Relaxed structures: WNi12Zn3

The amount of Co in WNi12Zn3 was varied, by putting it in place of one Ni atom (site 4 of 5) in cells of 32 and 16 atoms. In each cell the atoms and the lattice relaxed.

WNi12Zn3 (P4/mmm), spin-polarized, relaxed in PBEsol:
{"group": "P4/mmm", "cell": {"a": 3.545, "c": 14.075}, "sites": [["Ni", "1c", 0.5, 0.5, 0], ["Ni", "1d", 0.5, 0.5, 0.5], ["Ni", "2h", 0.5, 0.5, 0.2514], ["Ni", "4i", 0, 0.5, 0.1251], ["Ni", "4i", 0, 0.5, 0.376], ["W", "1a", 0, 0, 0], ["Zn", "1b", 0, 0, 0.5], ["Zn", "2g", 0, 0, 0.2534]]}

WNi12Zn3 (P4/mmm), spin-polarized, relaxed in HSEsol:
{"group": "P4/mmm", "cell": {"a": 3.525, "c": 14.114}, "sites": [["Ni", "1c", 0.5, 0.5, 0], ["Ni", "1d", 0.5, 0.5, 0.5], ["Ni", "2h", 0.5, 0.5, 0.2494], ["Ni", "4i", 0, 0.5, 0.1233], ["Ni", "4i", 0, 0.5, 0.3745], ["W", "1a", 0, 0, 0], ["Zn", "1b", 0, 0, 0.5], ["Zn", "2g", 0, 0, 0.2519]]}

WNi12Zn3 (P4/mmm), spin-polarized, relaxed in HSE06:
{"group": "P4/mmm", "cell": {"a": 3.564, "c": 14.303}, "sites": [["Ni", "1c", 0.5, 0.5, 0], ["Ni", "1d", 0.5, 0.5, 0.5], ["Ni", "2h", 0.5, 0.5, 0.2486], ["Ni", "4i", 0, 0.5, 0.1222], ["Ni", "4i", 0, 0.5, 0.3739], ["W", "1a", 0, 0, 0], ["Zn", "1b", 0, 0, 0.5], ["Zn", "2g", 0, 0, 0.251]]}

Co substituting for Ni (site 4 of 5) in WNi12Zn3 (P4/mmm), 4.17% Co, spin-polarized, relaxed in r2SCAN:
32
Lattice="-3.5699 3.553 0 -3.5699 -3.553 0 3.5699 0 14.0709" pbc="T T T"
W -3.57 -3.531 0.012
W -3.57 -0.022 0.012
Ni -5.339 1.776 0.002
Ni -1.801 1.776 0.002
Co -3.57 -1.776 1.749
Ni -5.355 0 1.769
Ni -1.785 0 1.769
Ni -3.57 1.776 1.762
Ni -1.802 -1.776 3.528
Ni -1.768 1.776 3.528
Zn -3.57 0.011 3.564
Zn 0 -0.011 3.564
Ni -3.57 -1.776 5.284
Ni -5.355 0 5.282
Ni -1.785 0 5.282
Ni -3.57 1.776 5.293
Ni -1.787 -1.776 7.035
Zn -3.57 0 7.033
Zn 0 0 7.033
Ni -1.783 1.776 7.035
Ni 0 -1.776 8.781
Ni -1.785 0 8.783
Ni 1.785 0 8.783
Ni 0 1.776 8.782
Ni -1.785 -1.776 10.536
Zn -3.57 -0.002 10.511
Zn 0 0.002 10.511
Ni -1.785 1.776 10.536
Ni 0 -1.776 12.305
Ni -1.785 0 12.311
Ni 1.785 0 12.311
Ni 0 1.776 12.308

Co substituting for Ni (site 4 of 5) in WNi12Zn3 (P4/mmm), 4.17% Co, spin-polarized, relaxed in PBEsol:
32
Lattice="-3.5596 3.5379 0 -3.5596 -3.5379 0 3.5596 0 14.0381" pbc="T T T"
W -3.56 -3.508 0.018
W -3.56 -0.03 0.018
Ni -5.319 1.769 0.005
Ni -1.801 1.769 0.005
Co -3.56 -1.769 1.726
Ni -5.339 0 1.764
Ni -1.78 0 1.764
Ni -3.56 1.769 1.76
Ni -1.794 -1.769 3.523
Ni -1.766 1.769 3.523
Zn -3.56 0.004 3.551
Zn 0 -0.004 3.551
Ni -3.56 -1.769 5.276
Ni -5.339 0 5.272
Ni -1.78 0 5.272
Ni -3.56 1.769 5.275
Ni -1.781 -1.769 7.017
Zn -3.56 0.001 7.018
Zn 0 -0.001 7.018
Ni -1.778 1.769 7.017
Ni 0 -1.769 8.761
Ni -1.78 0 8.762
Ni 1.78 0 8.762
Ni 0 1.769 8.76
Ni -1.779 -1.769 10.51
Zn -3.56 -0.003 10.486
Zn 0 0.003 10.486
Ni -1.78 1.769 10.51
Ni 0 -1.769 12.275
Ni -1.78 0 12.284
Ni 1.78 0 12.284
Ni 0 1.769 12.279

Co substituting for Ni (site 4 of 5) in WNi12Zn3 (P4/mmm), 8.33% Co, spin-polarized, relaxed in r2SCAN:
16
Lattice="3.5814 0 0 0 3.5481 0 0 0 14.0478" pbc="T T T"
W 0 0 0.019
Ni 1.791 1.774 0.001
Co 0 1.774 1.748
Ni 1.791 0 1.769
Ni 1.791 1.774 3.52
Zn 0 0 3.56
Ni 1.791 0 5.273
Ni 0 1.774 5.283
Zn 0 0 7.021
Ni 1.791 1.774 7.023
Ni 1.791 0 8.769
Ni 0 1.774 8.766
Zn 0 0 10.495
Ni 1.791 1.774 10.518
Ni 1.791 0 12.287
Ni 0 1.774 12.281

Co substituting for Ni (site 4 of 5) in WNi12Zn3 (P4/mmm), 8.33% Co, spin-polarized, relaxed in PBEsol:
16
Lattice="3.5703 0 0 0 3.5298 0 0 0 14.0154" pbc="T T T"
W 0 0 0.033
Ni 1.785 1.765 0.006
Co 0 1.765 1.731
Ni 1.785 0 1.769
Zn 0 0 3.543
Ni 1.785 1.765 3.513
Ni 1.785 0 5.259
Ni 0 1.765 5.267
Zn 0 0 7.006
Ni 1.785 1.765 7.005
Ni 1.785 0 8.749
Ni 0 1.765 8.747
Zn 0 0 10.472
Ni 1.785 1.765 10.494
Ni 1.785 0 12.262
Ni 0 1.765 12.253

Co substituting for Ni (site 4 of 5) in WNi12Zn3 (P4/mmm), 8.33% Co, spin-polarized, relaxed in HSEsol:
16
Lattice="3.5539 0 0 0 3.5491 0 0 0 14.0269" pbc="T T T"
Ni 1.777 0 1.735
Co 0 1.775 1.776
Ni 1.777 1.775 3.534
Zn 0 0 3.589
Ni 1.777 0 5.287
Ni 0 1.775 5.294
Zn 0 0 7.008
Ni 1.777 1.775 7.012
Ni 0 1.775 8.73
Ni 1.777 0 8.764
Zn 0 0 10.475
Ni 1.777 1.775 10.498
Ni 1.777 0 12.264
Ni 0 1.775 12.274
W 0 0 13.992
Ni 1.777 1.775 14.011

Co substituting for Ni (site 4 of 5) in WNi12Zn3 (P4/mmm), 8.33% Co, spin-polarized, relaxed in HSE06:
16
Lattice="3.6004 0 0 0 3.5987 0 0 0 14.2407" pbc="T T T"
Ni 1.8 0 1.742
Co 0 1.799 1.797
Zn 0 0 3.639
Ni 1.8 1.799 3.587
Ni 1.8 0 5.366
Ni 0 1.799 5.377
Zn 0 0 7.108
Ni 1.8 1.799 7.113
Ni 0 1.799 8.845
Ni 1.8 0 8.902
Zn 0 0 10.647
Ni 1.8 1.799 10.676
Ni 1.8 0 12.468
Ni 0 1.799 12.484
W 0 0 14.2
Ni 1.8 1.799 14.217
